Relaxed structures: ScGaO3

A uniaxial stress strained ScGaO3 along [001]. Positive strain is tensile. Indices refer to the conventional cell of the ordered crystal (Pnma). The atoms and the rest of the lattice relaxed, so that the only stress is the imposed one.

ScGaO3 (Pnma), relaxed in PBE (Quantum ESPRESSO):
{"group": "Pnma", "cell": {"a": 5.37, "b": 7.628, "c": 5.056}, "sites": [["Ga", "4b", 0, 0, 0.5], ["O", "4c", 0.0632, 0.75, 0.643], ["O", "8d", 0.1916, 0.5734, 0.1886], ["Sc", "4c", 0.0686, 0.25, 0.9739]]}

ScGaO3 (Pnma), -1.5% uniaxial strain along [001], relaxed in PBE (Quantum ESPRESSO):
{"group": "Pnma", "cell": {"a": 5.38, "b": 7.694, "c": 4.98}, "sites": [["Ga", "4b", 0, 0, 0.5], ["O", "4c", 0.0628, 0.75, 0.6435], ["O", "8d", 0.1923, 0.5744, 0.1882], ["Sc", "4c", 0.0705, 0.25, 0.9713]]}

ScGaO3 (Pnma), -0.75% uniaxial strain along [001], relaxed in PBE (Quantum ESPRESSO):
{"group": "Pnma", "cell": {"a": 5.375, "b": 7.66, "c": 5.018}, "sites": [["Ga", "4b", 0, 0, 0.5], ["O", "4c", 0.063, 0.75, 0.6433], ["O", "8d", 0.1919, 0.5739, 0.1884], ["Sc", "4c", 0.0696, 0.25, 0.9726]]}

ScGaO3 (Pnma), +0.75% uniaxial strain along [001], relaxed in PBE (Quantum ESPRESSO):
{"group": "Pnma", "cell": {"a": 5.365, "b": 7.597, "c": 5.093}, "sites": [["Ga", "4b", 0, 0, 0.5], ["O", "4c", 0.0634, 0.75, 0.6427], ["O", "8d", 0.1911, 0.5729, 0.1886], ["Sc", "4c", 0.0677, 0.25, 0.9752]]}

ScGaO3 (Pnma), +1.5% uniaxial strain along [001], relaxed in PBE (Quantum ESPRESSO):
{"group": "Pnma", "cell": {"a": 5.36, "b": 7.568, "c": 5.131}, "sites": [["Ga", "4b", 0, 0, 0.5], ["O", "4c", 0.0636, 0.75, 0.6421], ["O", "8d", 0.1906, 0.5723, 0.1885], ["Sc", "4c", 0.0667, 0.25, 0.9766]]}

ScGaO3 (Pnma), +1.5% uniaxial strain along [001], other dimensions held, relaxed in PBE (Quantum ESPRESSO):
{"group": "Pnma", "cell": {"a": 5.37, "b": 7.628, "c": 5.131}, "sites": [["Ga", "4b", 0, 0, 0.5], ["O", "4c", 0.0642, 0.75, 0.6429], ["O", "8d", 0.1915, 0.5732, 0.1897], ["Sc", "4c", 0.0662, 0.25, 0.9757]]}
